Relaxed structures: SbSeBr

In SbSeBr, every Se atom was replaced by S or Te. Each began in the structure of SbSeBr, and the atoms and the lattice relaxed within its symmetry.

SbSeBr (P3m1), relaxed in LDA (GPAW):
{"group": "P3m1", "cell": {"a": 3.965, "c": 6.115}, "sites": [["Br", "1c", "2/3", "1/3", 0.6927], ["Sb", "1a", 0, 0, 0.0029], ["Se", "1b", "1/3", "2/3", 0.2521]]}

SbSBr (P3m1), relaxed in HSE06+D3 (VASP):
{"group": "P3m1", "cell": {"a": 3.934, "c": 6.419}, "sites": [["Br", "1c", "2/3", "1/3", 0.7132], ["S", "1b", "1/3", "2/3", 0.2232], ["Sb", "1a", 0, 0, 0.0112]]}

SbSBr (P3m1), relaxed in rev-vdW-DF2 (VASP):
{"group": "P3m1", "cell": {"a": 3.951, "c": 6.227}, "sites": [["Br", "1c", "2/3", "1/3", 0.6981], ["S", "1b", "1/3", "2/3", 0.2374], ["Sb", "1a", 0, 0, 0.0121]]}

SbSBr (P3m1), relaxed in LDA (GPAW):
{"group": "P3m1", "cell": {"a": 3.884, "c": 6.019}, "sites": [["Br", "1c", "2/3", "1/3", 0.6934], ["S", "1b", "1/3", "2/3", 0.2421], ["Sb", "1a", 0, 0, 0.0121]]}

SbTeBr (P3m1), relaxed in rev-vdW-DF2 (VASP):
{"group": "P3m1", "cell": {"a": 4.196, "c": 6.492}, "sites": [["Br", "1c", "2/3", "1/3", 0.7006], ["Sb", "1a", 0, 0, 0.9901], ["Te", "1b", "1/3", "2/3", 0.2569]]}

SbTeBr (P3m1), relaxed in LDA (GPAW):
{"group": "P3m1", "cell": {"a": 4.119, "c": 6.271}, "sites": [["Br", "1c", "2/3", "1/3", 0.6959], ["Sb", "1a", 0, 0, 0.9902], ["Te", "1b", "1/3", "2/3", 0.2615]]}

SbTeBr (P3m1), held on the lattice of SbSeBr, relaxed in HSE06+D3 (VASP):
{"group": "P3m1", "cell": {"a": 4.015, "c": 6.511}, "sites": [["Br", "1c", "2/3", "1/3", 0.6981], ["Sb", "1a", 0, 0, 0.9907], ["Te", "1b", "1/3", "2/3", 0.2588]]}

SbTeBr (P3m1), held on the lattice of SbSeBr, relaxed in rev-vdW-DF2 (VASP):
{"group": "P3m1", "cell": {"a": 4.036, "c": 6.333}, "sites": [["Br", "1c", "2/3", "1/3", 0.685], ["Sb", "1a", 0, 0, 0.9913], ["Te", "1b", "1/3", "2/3", 0.2713]]}

SbTeBr (P3m1), held on the lattice of SbSeBr, relaxed in r2SCAN+D3(BJ) (VASP):
{"group": "P3m1", "cell": {"a": 4.016, "c": 6.404}, "sites": [["Br", "1c", "2/3", "1/3", 0.6912], ["Sb", "1a", 0, 0, 0.9913], ["Te", "1b", "1/3", "2/3", 0.2651]]}

SbTeBr (P3m1), held on the lattice of SbSeBr, relaxed in LDA (GPAW):
{"group": "P3m1", "cell": {"a": 3.965, "c": 6.115}, "sites": [["Br", "1c", "2/3", "1/3", 0.6803], ["Sb", "1a", 0, 0, 0.9916], ["Te", "1b", "1/3", "2/3", 0.2757]]}
